Computed properties of MoCrAs4 (Cm)

The starting structure is a calculated one from the Open Quantum Materials Database.

Method
The geometry is from r2SCAN (our DFT code, 500 eV cutoff) under symmetry constraints. Values from the hybrid HSE06 (our DFT code), PBEsol (our DFT code) and the machine-learned potential PET-OMat-S follow a separate relaxation.

Computing times, on virtual CPUs of a shared AMD EPYC server
Method | k-points | One run
r2SCAN (our DFT code) | 12×12×6 | 2.8 min on 1 CPU
r2SCAN (VASP) | 12×12×6 | not given
PBEsol (our DFT code) | 12×12×6 | 1.7 min on 1 CPU
rMS-RPBEl (VASP) | 12×12×6 | not given
r2SCAN+rVV10 (our DFT code) | 12×12×6 | 1.9 min on 1 CPU
HSE06 (our DFT code) | 10×10×5 | 1.8 min on 6 CPUs
HSEsol (our DFT code) | 10×10×5 | 1.7 min on 6 CPUs
PET-OMat-S | n/a | under 1 s on 1 CPU
PBEsol+DMFT (w2dynamics) | 12×12×12 | not given
One run is the wall time to compute the 6-atom cell from scratch, at fixed geometry with those k-points, plus any analysis of its bands, orbitals and charges, which differs between methods. DMFT's k-points and times are for primitive cells, which can have fewer atoms, and one run covers its bands and all the iterations of its loop.

The properties listed below are for a state with no moment on Cr. HSE06 tends to make a metal's bands too wide and its moments too large, so a GGA is often nearer to measurement. The density of states is a broadened average over interpolated bands, and can be 20% or more from the value at the Fermi level itself.

Properties
Property | Method and value
Formation energy (eV/atom) | r2SCAN gives −0.145, HSE06 gives −0.065, PBEsol gives −0.245, PET-OMat-S gives −0.176
Volume per atom (Å³) | r2SCAN gives 16.08, HSE06 gives 15.64, PBEsol gives 15.69, PET-OMat-S gives 16.36
Bulk modulus (GPa) | PET-OMat-S gives 106
Density of states within 0.4 eV of E_F (states/eV per atom) | r2SCAN gives 0.45, HSE06 gives 0.17, PBEsol gives 0.49

It has no band gap in r2SCAN, and the states at the Fermi level are mainly Cr d and Mo d. It has none in HSE06 or HSEsol either. Dynamical mean-field theory (PBEsol+DMFT in w2dynamics; U = 4.5 eV and J = 0.7 eV on Cr d; U = 3.2 eV and J = 0.53 eV on Mo d; a static U of 2 eV on As p) describes the paramagnet at 600 K. Such results depend on U and J, and some true Mott insulators stay metals. The paramagnet is a Fermi liquid. It has a mass enhancement of 1.4 and no large unscreened d moment.

Stability
At 0 K, PET-OMat-S finds no imaginary vibration in a supercell of 48 atoms.

Structure
{"space_group": "Cm (No. 8)", "abc_angstrom": [8.968, 3.272, 7.575], "angles": [90, 119.79, 90], "sites": [["Cr", "2a", 0.3075, 0, 0.4029], ["As", "2a", 0.2946, 0, 0.7223], ["As", "2a", 0.5602, 0, 0.3086], ["As", "2a", 0.7535, 0, 0.1014], ["As", "2a", 0.0003, 0, 0.6564], ["Mo", "2a", 0.999, 0, 0.9989]]}